Relaxed structures: Ti3Se2Te4

In Ti3Se2Te4, one Se atom in 8 (site 1 of 2) was replaced by S or Cl. All runs used one cell of 36 atoms, in which the atoms and the lattice relaxed.

S substituting for Se (site 1 of 2) in Ti3Se2Te4 (P3m1), 1 in 8, relaxed in PBE+D3(BJ) (VASP):
{"group": "P3m1", "cell": {"a": 7.232, "c": 18.746}, "sites": [["S", "1a", 0, 0, 0.592], ["Se", "1a", 0, 0, 0.9109], ["Se", "3d", 0.0002, 0.5001, 0.9109], ["Se", "3d", 0.0004, 0.5002, 0.5836], ["Te", "1a", 0, 0, 0.2436], ["Te", "1b", "1/3", "2/3", 0.0848], ["Te", "1b", "1/3", "2/3", 0.4323], ["Te", "1b", "1/3", "2/3", 0.7556], ["Te", "3d", 0.3322, 0.1661, 0.4329], ["Te", "3d", 0.3334, 0.1667, 0.0847], ["Te", "3d", 0.3343, 0.1671, 0.7575], ["Te", "3d", 0.5002, 0.0004, 0.244], ["Ti", "1c", "2/3", "1/3", 0.3385], ["Ti", "1c", "2/3", "1/3", 0.6597], ["Ti", "1c", "2/3", "1/3", 0.9876], ["Ti", "3d", 0.1635, 0.3269, 0.6593], ["Ti", "3d", 0.1666, 0.3332, 0.3378], ["Ti", "3d", 0.1667, 0.3334, 0.9877]]}

Cl substituting for Se (site 1 of 2) in Ti3Se2Te4 (P3m1), 1 in 8, relaxed in PBE+D3(BJ) (VASP):
{"group": "P3m1", "cell": {"a": 7.235, "c": 18.828}, "sites": [["Cl", "1a", 0, 0, 0.5907], ["Se", "1a", 0, 0, 0.9114], ["Se", "3d", 0.0008, 0.5004, 0.5846], ["Se", "3d", 0.5, 0, 0.9113], ["Te", "1a", 0, 0, 0.2427], ["Te", "1b", "1/3", "2/3", 0.0842], ["Te", "1b", "1/3", "2/3", 0.4307], ["Te", "1b", "1/3", "2/3", 0.7592], ["Te", "3d", 0.3324, 0.1662, 0.758], ["Te", "3d", 0.3328, 0.1664, 0.4309], ["Te", "3d", 0.3334, 0.1667, 0.0842], ["Te", "3d", 0.5002, 0.0004, 0.2428], ["Ti", "1c", "2/3", "1/3", 0.3369], ["Ti", "1c", "2/3", "1/3", 0.6616], ["Ti", "1c", "2/3", "1/3", 0.9877], ["Ti", "3d", 0.1666, 0.3332, 0.9877], ["Ti", "3d", 0.1668, 0.3336, 0.3362], ["Ti", "3d", 0.1706, 0.3413, 0.6627]]}
